Computed properties of SrCaGaNbO6 (I-4)

SrCaGaNbO6 was built from Sr2GaTaO6 (I4/m) by replacing 50% of the Sr by Ca in an ordered pattern, then replacing Ta by Nb.

Method
Structure relaxed by r2SCAN in the program VASP. Also run on that structure: the hybrid HSE06@PBE (GPAW). Relaxed separately: PBEsol (VASP) and the machine-learned potential MACE-MPA-0.

Computing times, on virtual CPUs of a shared Intel Xeon server
Method | k-points | One run
r2SCAN (VASP) | 6×6×6 | not given
PBEsol (VASP) | 6×6×6 | not given
mBJ (VASP) | 6×6×6 | not given
HSE06@PBE (GPAW) | 3×3×3 | 1.9 min on 2 CPUs
MACE-MPA-0 | n/a | under 1 s on 1 CPU
One run is the wall time to compute the 10-atom cell from scratch, at fixed geometry with those k-points, plus any analysis of its bands, orbitals and charges, which differs between methods.

A machine-learned potential finds that this structure, once disturbed, distorts and gains at least 10 meV per atom.

Structure
The crystal is tetragonal (I-4). Its primitive cell in fractional coordinates:
a, b, c = 5.547, 5.547, 5.547 Å; α, β, γ = 120.64°, 120.64°, 88.89°
O 0.7892 0.6917 0.4999
O 0.7107 0.2108 0.9025
O 0.3083 0.8082 0.0975
O 0.1918 0.2893 0.5001
O 0.25 0.25 0
O 0.75 0.75 0
Ga 0 0 0
Ca 0.75 0.25 0.5
Sr 0.25 0.75 0.5
Nb 0.5 0.5 0

Ca has 8 O at 2.46 to 2.75 Å.

Properties
Property | Method and value
Band gap (eV) | r2SCAN gives 4.03, HSE06@PBE gives 5.57, PBEsol gives 3.64
Formation energy (eV/atom) | r2SCAN gives −2.997, PBEsol gives −2.814, MACE-MPA-0 gives −2.789
Volume per atom (Å³) | r2SCAN gives 11.95, PBEsol gives 11.82, MACE-MPA-0 gives 12.39

In r2SCAN the valence edge is mainly O p; the conduction edge is mainly Nb d.

Stability
At 0 K, MACE-MPA-0 finds it unstable, with imaginary vibration at the zone centre (down to 98i cm⁻¹).